Crystal record: Hf2Nb3MoC4 (P3m1)

Hf2Nb3MoC4 was derived from Ti2Nb3CrC4 (P3m1; itself made from Ti3C2 by substitution) by replacing Cr by Mo, then replacing Ti by Hf.

PBEsol: plane-wave DFT (VASP), gave the structure
HSE06: hybrid DFT (VASP), at the PBEsol geometry
PET-OMat-S: machine-learned potential, relaxed for itself
rMS-RPBEl: meta-GGA DFT (VASP), relaxed for itself

Computing times, on virtual CPUs of a shared Intel Xeon server
Method | k-points | One run
PBEsol (VASP) | 13×13×2 | not given
rMS-RPBEl (VASP) | 13×13×2 | not given
r2SCAN (Quantum ESPRESSO) | 13×13×2 | 5.8 min on 12 CPUs
HSE06 (VASP) | 12×12×2 | not given
PET-OMat-S | n/a | under 1 s on 1 CPU
One run is the wall time to compute the 10-atom cell from scratch, at fixed geometry with those k-points, plus any analysis of its bands, orbitals and charges, which differs between methods. HSE06 (VASP) takes its exact exchange from every second k-point along each axis.

A machine-learned potential finds that this structure, once disturbed, distorts and gains at least 126 meV per atom. The formation energy's elemental references include diamond-cubic C. HSE06 tends to make a metal's bands too wide and its moments too large, so a GGA is often nearer to measurement. rMS-RPBEl is a regularised meta-GGA “made simple”, meant for molecules on metals. The density of states is a broadened average over interpolated bands, and can be 20% or more from the value at the Fermi level itself. A review of the runs doubts the density of states, as the average over energy may be far from the value at the Fermi level itself, and can even change the other way.

Formation energy (eV/atom): PBEsol gives −0.402, PET-OMat-S gives −0.401, rMS-RPBEl gives −0.362
Volume per atom (Å³): PBEsol gives 13.38, PET-OMat-S gives 13.91, rMS-RPBEl gives 13.69
Density of states at E_F (states/eV per atom): PBEsol gives 0.71, HSE06 gives 0.43, rMS-RPBEl gives 0.71

It has no band gap in PBEsol. It has none in HSE06 either.

At 0 K, PET-OMat-S finds it unstable, with imaginary vibration at the zone centre (down to 51i cm⁻¹).

The crystal is trigonal (P3m1). Its primitive cell in extended XYZ format, in Å:
10
Lattice="3.1519 0 0 -1.5759 2.7296 0 0 0 15.5565" pbc="T T T"
C 1.576 0.91 14.109
C 0 1.82 6.6
C 1.576 0.91 9.131
C 0 1.82 1.367
Hf 1.576 0.91 5.361
Hf 0 0 15.514
Mo 0 0 7.817
Nb 0 1.82 12.967
Nb 1.576 0.91 2.499
Nb 0 1.82 10.196